Nb2CSi (P-6m2)

Nb2CSi was built from W2CSi (P-6m2; itself made from WC by substitution) by replacing W by Nb.

Method
The geometry is from PBEsol (420 eV cutoff) under symmetry constraints. Values from the machine-learned potential PET-OMAD-S follow a separate relaxation.

Computing times, on virtual CPUs of a shared Intel Xeon (Granite Rapids) server
Method | k-points | One run
PBEsol | 16×16×6 | 40 s on 1 CPU
r2SCAN | 16×16×6 | 73 s on 1 CPU
PET-OMAD-S | n/a | under 1 s on 1 CPU
One run is the wall time to compute the 4-atom cell from scratch, at fixed geometry with those k-points, plus any analysis of its bands, orbitals and charges, which differs between methods.

The formation energy's elemental references include diamond-cubic C. The plasma energy is the unscreened one, from the bands' slopes on the Fermi surface, which was sampled on a fine grid of its own, and not on the k-mesh. It is not the plasmon's energy, which is shifted by transitions between bands. Among metals that have been measured, Drude fits to optical data mostly come within 10% of such values for simple and noble metals. They are up to about 40% lower for transition metals and their compounds, and lower still for strongly correlated ones. The mean over directions is a root mean square. The resistivity is only the part that phonons cause in a perfect, ordered crystal, by the Boltzmann equation with harmonic phonons and no thermal expansion. In tests, half of 39 compounds measured 1.2 to 2 times PBEsol's, in part from their defects. A third measured more, carbides often several times as much, and a few somewhat less. The mean over directions is the inverse of the mean conductivity, and is near a polycrystal's value.

Structure
The crystal is hexagonal (P-6m2). Its primitive cell in POSCAR format:
Nb2CSi
1.0
2.998 0 0
-1.499 2.5963 0
0 0 6.9917
C Si Nb
1 1 2
Direct
0.6667 0.3333 0
0.6667 0.3333 0.5
0 0 0.7974
0 0 0.2026

Stability
At 0 K, PBEsol finds no imaginary vibration in a supercell of 72 atoms.

Properties
Property | PBEsol | PET-OMAD-S
Formation energy (eV/atom) | −0.379 | −0.406
Volume per atom (Å³) | 13.61 | 13.58
Resistivity from phonons at 300 K (mean over directions), in μΩ cm | 47.5 | n/a
Drude plasma energy (mean over directions), in eV | 3.29 | n/a

It has no band gap in PBEsol, and the states at the Fermi level are mainly Nb d. r2SCAN in a DFT program disagrees on the resistivity from phonons at 300 K (mean over directions), giving 62.4 μΩ cm.